Trigonal NbMo7N8 from first principles

This crystal was built from WMo7N8 (P3m1; itself made from MoN by substitution) by replacing W by Nb.

PBE: plane-wave DFT (VASP), gave the structure
MACE-MPA-0: machine-learned potential, relaxed for itself

Computing times, on virtual CPUs of a shared server
Method | k-points | One run
PBE (VASP) | 6×6×5 | 2.6 min on 4 CPUs
LAK (VASP) | 6×6×5 | 5 min on 6 CPUs
MACE-MPA-0 | n/a | under 1 s on 1 CPU
One run is the wall time to compute the 16-atom cell from scratch, at fixed geometry with those k-points, plus any analysis of its bands, orbitals and charges, which differs between methods.

The density of states is a broadened average over interpolated bands, and can be 20% or more from the value at the Fermi level itself.

{"space_group": "P3m1 (No. 156)", "abc_angstrom": [5.763, 5.763, 5.686], "angles": [90, 90, 120], "sites": [["N", "3d", 0.3339, 0.167, 0.748], ["N", "3d", 0.1675, 0.3349, 0.245], ["N", "1c", 0.6667, 0.3333, 0.2224], ["N", "1b", 0.3333, 0.6667, 0.7233], ["Mo", "3d", 0.5097, 0.0193, 0.4921], ["Mo", "3d", 0.0217, 0.5109, 0.9921], ["Mo", "1a", 0, 0, 0.9881], ["Nb", "1a", 0, 0, 0.4889]]}

Formation energy (eV/atom): PBE gives −0.507, MACE-MPA-0 gives −0.446
Volume per atom (Å³): PBE gives 10.22, MACE-MPA-0 gives 10.11
Bulk modulus (GPa): MACE-MPA-0 gives 366
Density of states within 0.4 eV of E_F (states/eV per atom): PBE gives 0.44

It has no band gap in PBE, and the states at the Fermi level are mainly Mo d.

At 0 K, MACE-MPA-0 finds no imaginary vibration at the zone centre.